CsLiMnO3 (Cmcm)

The starting structure is that of KNaTiO3 (C2/c), with Ti replaced by Mn, K replaced by Cs, and Na replaced by Li.

VASP relaxed the atoms and the lattice in PBE+U, with PBE PAW potentials (Li_sv, O, Mn_pv, Cs_sv), a 520 eV cutoff, Gaussian smearing of 0.05 eV, U = 3.9 eV on Mn d and 4×3×2 k-points along the computed cell's own vectors. r2SCAN was run once at that geometry, with no U, from the same starting spins. The spins are collinear and spin–orbit coupling is left out, so no moment has an orbital part. An atom's moment is the part within a sphere round it, so the atoms' moments needn't add up to the cell's. In a test, such moments on V to Ni lay typically 0.2 to 0.4 μB from measured ordered moments. In a test, a search of spin orders like the one below ended with antiparallel spins for three in four known antiferromagnets, and with parallel ones for seven in eight ferromagnets.

Computing times, on virtual CPUs of a shared Intel Xeon server
Method | k-points | Work | Runs | Total CPU time
PBE+U (VASP) | 4×3×2 | 1 cell of 24 atoms, relaxed | 8 | 4.3 h
r2SCAN (VASP) | 4×3×2 | 1 cell of 24 atoms, fixed geometry | 1 | 67 min
A total includes any relaxation, mostly from another method's geometry, and further runs for band edges, spin states, other properties or references, whose cells and meshes can differ.

The atoms moved far, or the cell changed much in shape, as it relaxed. So its bonds may not be those of the starting structure. The PBE+U formation energy is against the pure elements, each relaxed by the same method but with no U on Mn. It includes the fitted corrections of Wang et al. (2021) that the Materials Project uses: −0.687 eV for each O and −1.668 eV for each Mn. In a test on known compounds, such values lay typically 0.05 eV per atom from measured enthalpies, and over 0.18 in one case of ten. It doesn't show whether the crystal is stable against other compounds.

Property | Method and value
Net spin moment of the 24-atom cell | PBE+U gives 0.00 μB, r2SCAN gives 0.00 μB
Formation energy | PBE+U gives −1.904 eV/atom
Volume | PBE+U gives 16.75 Å³ per atom

In PBE+U the state given has antiparallel spins that cancel, and a gap at the computed k-points. Its spins started with sizes of 5 μB on Mn. The cell was doubled to hold this order. The crystal was first relaxed from a start with parallel spins, and two other patterns of signs were then tried at that geometry. The lower lay 2 meV per atom of Mn below the first state, so it was relaxed in its turn and is the one given. The first had parallel spins, with a net moment of 12.00 μB for this cell. So small a difference leaves the true order open. The relaxation kept the symmetry of the atoms and their starting spins. Any distortions of under 0.02 Å were then averaged out. The crystal started in the space group C2/c and ended in Cmcm. That change may belong to this one state at 0 K, and need not be seen in a sample.

The crystal is orthorhombic (Cmcm). Its 24-atom cell in JSON:
{"lattice_angstrom": [[-0.3437, 0.0, 5.4348], [2.7469, -6.704, 0.1737], [8.2408, 6.704, 0.5211]], "species": ["Li", "Li", "Li", "Li", "O", "O", "O", "O", "O", "O", "O", "O", "O", "O", "O", "O", "Mn", "Mn", "Mn", "Mn", "Cs", "Cs", "Cs", "Cs"], "fractional": [[0.25, 0.2717, 0.2428], [0.75, 0.2283, 0.2572], [0.25, 0.7717, 0.7428], [0.75, 0.7283, 0.7572], [0.5, 0.1171, 0.1171], [0.0, 0.1171, 0.1171], [0.0, 0.3829, 0.3829], [0.5, 0.3829, 0.3829], [0.25, 0.7555, 0.0815], [0.75, 0.7445, 0.4185], [0.5, 0.6171, 0.6171], [0.0, 0.6171, 0.6171], [0.0, 0.8829, 0.8829], [0.5, 0.8829, 0.8829], [0.25, 0.2555, 0.5815], [0.75, 0.2445, 0.9185], [0.75, 0.5479, 0.484], [0.25, 0.9521, 0.016], [0.75, 0.0479, 0.984], [0.25, 0.4521, 0.516], [0.25, 0.8745, 0.3752], [0.75, 0.6255, 0.1248], [0.25, 0.3745, 0.8752], [0.75, 0.1255, 0.6248]]}

Spin moments in μB, in the same order of atoms:
PBE+U: 0.00 0.00 0.00 0.00 0.00 0.00 0.00 0.00 0.00 0.00 0.00 0.00 0.00 0.00 0.00 0.00 2.96 2.96 −2.96 −2.96 0.00 0.00 0.00 0.00
r2SCAN: 0.00 0.00 0.00 0.00 0.00 0.00 0.00 0.00 0.09 0.09 0.00 0.00 0.00 0.00 −0.09 −0.09 2.71 2.71 −2.71 −2.71 0.00 0.00 0.00 0.00